Relaxed structures: Ru2NiB2

One point defect at a time was put into Ru2NiB2: B vacancy; Ru vacancy; H interstitial. The perfect cell has 40 atoms. Its lattice was held, and the atoms relaxed.

Ru2NiB2 (P4/mbm), relaxed in r2SCAN:
{"group": "P4/mbm", "cell": {"a": 5.362, "c": 3.35}, "sites": [["B", "4g", 0.1223, 0.6223, 0], ["Ni", "2a", 0, 0, 0], ["Ru", "4h", 0.1747, 0.3253, 0.5]]}

Ru2NiB2 (P4/mbm), relaxed in PBEsol:
{"group": "P4/mbm", "cell": {"a": 5.338, "c": 3.348}, "sites": [["B", "4g", 0.1225, 0.6225, 0], ["Ni", "2a", 0, 0, 0], ["Ru", "4h", 0.1749, 0.3251, 0.5]]}

Ru2NiB2 (P4/mbm), relaxed in r2SCAN+SOC:
{"group": "P4/mbm", "cell": {"a": 5.363, "c": 3.349}, "sites": [["B", "4g", 0.1223, 0.6223, 0], ["Ni", "2a", 0, 0, 0], ["Ru", "4h", 0.1747, 0.3253, 0.5]]}

A neutral B vacancy in Ru2NiB2 (P4/mbm), 40-atom cell, relaxed in r2SCAN:
{"group": "Imm2", "cell": {"a": 7.583, "b": 13.398, "c": 7.583}, "sites": [["B", "2a", 0, 0, 0.1031], ["B", "2b", 0, 0.5, 0.1243], ["B", "2b", 0, 0.5, 0.8782], ["B", "4c", 0.1214, 0, 0.5063], ["B", "4c", 0.1245, 0.5, 0.4997], ["B", "4d", 0, 0.2483, 0.8786], ["B", "4d", 0, 0.2489, 0.1231], ["B", "8e", 0.1218, 0.2489, 0.5019], ["Ni", "4c", 0.247, 0.5, 0.2504], ["Ni", "4c", 0.25, 0, 0.2497], ["Ni", "8e", 0.2496, 0.2494, 0.2502], ["Ru", "4d", 0, 0.1219, 0.3187], ["Ru", "4d", 0, 0.1262, 0.671], ["Ru", "4d", 0, 0.3728, 0.3288], ["Ru", "4d", 0, 0.376, 0.6792], ["Ru", "8e", 0.1747, 0.3746, 0.0007], ["Ru", "8e", 0.1764, 0.125, 0.9987]]}

A neutral B vacancy in Ru2NiB2 (P4/mbm), 40-atom cell, relaxed in PBEsol:
{"group": "Imm2", "cell": {"a": 7.549, "b": 13.391, "c": 7.549}, "sites": [["B", "2a", 0, 0, 0.1017], ["B", "2b", 0, 0.5, 0.125], ["B", "2b", 0, 0.5, 0.8782], ["B", "4c", 0.1218, 0, 0.5052], ["B", "4c", 0.1244, 0.5, 0.4999], ["B", "4d", 0, 0.2483, 0.8782], ["B", "4d", 0, 0.249, 0.1231], ["B", "8e", 0.1219, 0.2487, 0.5019], ["Ni", "4c", 0.2479, 0.5, 0.2508], ["Ni", "4c", 0.2497, 0, 0.2497], ["Ni", "8e", 0.2499, 0.2495, 0.2502], ["Ru", "4d", 0, 0.1224, 0.3195], ["Ru", "4d", 0, 0.1254, 0.6726], ["Ru", "4d", 0, 0.3731, 0.3278], ["Ru", "4d", 0, 0.3758, 0.6786], ["Ru", "8e", 0.175, 0.3747, 0.0006], ["Ru", "8e", 0.1764, 0.125, 0.999]]}

A neutral B vacancy in Ru2NiB2 (P4/mbm), 40-atom cell, relaxed in r2SCAN+SOC:
{"group": "Imm2", "cell": {"a": 7.584, "b": 13.395, "c": 7.584}, "sites": [["B", "2a", 0, 0, 0.1036], ["B", "2b", 0, 0.5, 0.1242], ["B", "2b", 0, 0.5, 0.8783], ["B", "4c", 0.1214, 0, 0.5064], ["B", "4c", 0.1245, 0.5, 0.4997], ["B", "4d", 0, 0.2483, 0.8786], ["B", "4d", 0, 0.2489, 0.1231], ["B", "8e", 0.1219, 0.2489, 0.5019], ["Ni", "4c", 0.247, 0.5, 0.2503], ["Ni", "4c", 0.2499, 0, 0.2498], ["Ni", "8e", 0.2496, 0.2493, 0.2502], ["Ru", "4d", 0, 0.1218, 0.3185], ["Ru", "4d", 0, 0.1262, 0.6708], ["Ru", "4d", 0, 0.3728, 0.3289], ["Ru", "4d", 0, 0.3761, 0.6794], ["Ru", "8e", 0.1747, 0.3746, 0.0008], ["Ru", "8e", 0.1764, 0.125, 0.9986]]}

A neutral Ru vacancy in Ru2NiB2 (P4/mbm), 40-atom cell, relaxed in r2SCAN:
{"group": "Imm2", "cell": {"a": 7.583, "b": 13.398, "c": 7.583}, "sites": [["B", "4d", 0, 0.1207, 0.8764], ["B", "4d", 0, 0.1252, 0.1214], ["B", "4d", 0, 0.3743, 0.8781], ["B", "4d", 0, 0.3764, 0.1211], ["B", "8e", 0.1204, 0.1238, 0.4998], ["B", "8e", 0.1226, 0.3753, 0.4982], ["Ni", "8e", 0.2454, 0.1213, 0.7478], ["Ni", "8e", 0.2485, 0.3739, 0.7513], ["Ru", "2a", 0, 0, 0.3514], ["Ru", "2b", 0, 0.5, 0.3192], ["Ru", "2b", 0, 0.5, 0.6681], ["Ru", "4c", 0.1734, 0.5, 0.9974], ["Ru", "4c", 0.1734, 0, 0.0048], ["Ru", "4d", 0, 0.2424, 0.6752], ["Ru", "4d", 0, 0.2515, 0.3243], ["Ru", "8e", 0.1758, 0.2483, 0.0003]]}

A neutral Ru vacancy in Ru2NiB2 (P4/mbm), 40-atom cell, relaxed in PBEsol:
{"group": "Imm2", "cell": {"a": 7.549, "b": 13.391, "c": 7.549}, "sites": [["B", "4d", 0, 0.1206, 0.8759], ["B", "4d", 0, 0.1249, 0.1219], ["B", "4d", 0, 0.3742, 0.8777], ["B", "4d", 0, 0.3763, 0.1215], ["B", "8e", 0.1211, 0.124, 0.4998], ["B", "8e", 0.1228, 0.3753, 0.4981], ["Ni", "8e", 0.2455, 0.1214, 0.7478], ["Ni", "8e", 0.2489, 0.3739, 0.7513], ["Ru", "2a", 0, 0, 0.3497], ["Ru", "2b", 0, 0.5, 0.3212], ["Ru", "2b", 0, 0.5, 0.6704], ["Ru", "4c", 0.1737, 0, 0.0048], ["Ru", "4c", 0.1737, 0.5, 0.9978], ["Ru", "4d", 0, 0.2433, 0.6749], ["Ru", "4d", 0, 0.2517, 0.3233], ["Ru", "8e", 0.1759, 0.2484, 0.0001]]}

A neutral Ru vacancy in Ru2NiB2 (P4/mbm), 40-atom cell, relaxed in r2SCAN+SOC:
{"group": "Imm2", "cell": {"a": 7.584, "b": 13.395, "c": 7.584}, "sites": [["B", "4d", 0, 0.1205, 0.8764], ["B", "4d", 0, 0.1251, 0.1214], ["B", "4d", 0, 0.3743, 0.8781], ["B", "4d", 0, 0.3764, 0.1211], ["B", "8e", 0.1204, 0.1238, 0.4998], ["B", "8e", 0.1225, 0.3752, 0.4982], ["Ni", "8e", 0.2455, 0.1213, 0.7479], ["Ni", "8e", 0.2484, 0.3739, 0.7513], ["Ru", "2a", 0, 0, 0.3514], ["Ru", "2b", 0, 0.5, 0.3186], ["Ru", "2b", 0, 0.5, 0.6677], ["Ru", "4c", 0.1734, 0.5, 0.9973], ["Ru", "4c", 0.1735, 0, 0.0048], ["Ru", "4d", 0, 0.2423, 0.6753], ["Ru", "4d", 0, 0.2515, 0.3245], ["Ru", "8e", 0.1758, 0.2483, 0.0003]]}

A neutral H interstitial in Ru2NiB2 (P4/mbm), 40-atom cell, relaxed in r2SCAN:
{"group": "I4/m", "cell": {"a": 7.583, "c": 13.398}, "sites": [["B", "16i", 0.1273, 0.2498, 0.1249], ["B", "16i", 0.1289, 0.2522, 0.374], ["H", "2b", 0, 0, 0.5], ["Ni", "4e", 0, 0, 0.1254], ["Ni", "4e", 0, 0, 0.3729], ["Ni", "8g", 0, 0.5, 0.1253], ["Ru", "8h", 0.0749, 0.7502, 0], ["Ru", "8h", 0.0764, 0.7475, 0.5], ["Ru", "16i", 0.0753, 0.7496, 0.2499]]}

A neutral H interstitial in Ru2NiB2 (P4/mbm), 40-atom cell, relaxed in PBEsol:
{"group": "I4/m", "cell": {"a": 7.549, "c": 13.391}, "sites": [["B", "16i", 0.1271, 0.2498, 0.125], ["B", "16i", 0.1285, 0.2521, 0.3741], ["H", "2b", 0, 0, 0.5], ["Ni", "4e", 0, 0, 0.1254], ["Ni", "4e", 0, 0, 0.3727], ["Ni", "8g", 0, 0.5, 0.1252], ["Ru", "8h", 0.0749, 0.7503, 0], ["Ru", "8h", 0.0758, 0.7476, 0.5], ["Ru", "16i", 0.0751, 0.7496, 0.2499]]}

A neutral H interstitial in Ru2NiB2 (P4/mbm), 40-atom cell, relaxed in r2SCAN+SOC:
{"group": "I4/m", "cell": {"a": 7.584, "c": 13.395}, "sites": [["B", "16i", 0.1274, 0.2498, 0.1249], ["B", "16i", 0.1289, 0.2522, 0.374], ["H", "2b", 0, 0, 0.5], ["Ni", "4e", 0, 0, 0.1254], ["Ni", "4e", 0, 0, 0.3729], ["Ni", "8g", 0, 0.5, 0.1253], ["Ru", "8h", 0.0748, 0.7502, 0], ["Ru", "8h", 0.0764, 0.7475, 0.5], ["Ru", "16i", 0.0753, 0.7496, 0.2499]]}
